Trigonal Mg4Au3Al from first principles

This crystal was modelled from Mg4Au3In (R-3m) by replacing In by Ga, then replacing Ga by Al.

Method
Structure relaxed by r2SCAN in the program VASP. Relaxed separately: the machine-learned potential SevenNet-l3i5 and MS-PBEl (VASP).

Computing times, on virtual CPUs of a shared Intel Xeon server
Method | k-points | One run
r2SCAN (VASP) | 9×9×9 | not given
r2SCAN (GPAW) | 9×9×9 | 15 min on 6 CPUs
r2SCAN+D3(BJ) (VASP) | 9×9×9 | not given
MS-PBEl (VASP) | 9×9×9 | not given
HSE06 (VASP) | 8×8×8 | not given
SevenNet-l3i5 | n/a | under 1 s on 1 CPU
One run is the wall time to compute the 8-atom cell from scratch, at fixed geometry with those k-points, plus any analysis of its bands, orbitals and charges, which differs between methods. HSE06 (VASP) takes its exact exchange from every second k-point along each axis.

A machine-learned potential finds that this structure, once disturbed, distorts and gains at least 28 meV per atom. MS-PBEl is a meta-GGA “made simple”, meant for molecules on metals. The density of states is a broadened average over interpolated bands, and can be 20% or more from the value at the Fermi level itself.

Properties
Property | Method and value
Formation energy (eV/atom) | r2SCAN gives −0.469, SevenNet-l3i5 gives −0.475, MS-PBEl gives −0.510
Volume per atom (Å³) | r2SCAN gives 17.70, SevenNet-l3i5 gives 18.29, MS-PBEl gives 17.91
Density of states at E_F (states/eV per atom) | r2SCAN gives 0.26, MS-PBEl gives 0.27

It has no band gap in r2SCAN. It has none in HSE06 either.

Stability
At 0 K, SevenNet-l3i5 finds almost no stiffness against one strain.

Structure
The crystal is trigonal (R-3m). Its primitive cell in fractional coordinates:
a, b, c = 4.629, 4.629, 8.085 Å; α, β, γ = 106.63°, 90°, 120°
Mg 0.8808 0.7616 0.6424
Mg 0.1192 0.2384 0.3576
Mg 0.6292 0.2584 0.8877
Mg 0.3708 0.7416 0.1123
Al 0.5 0 0.5
Au 0 0 0
Au 0.7601 0.5201 0.2802
Au 0.2399 0.4799 0.7198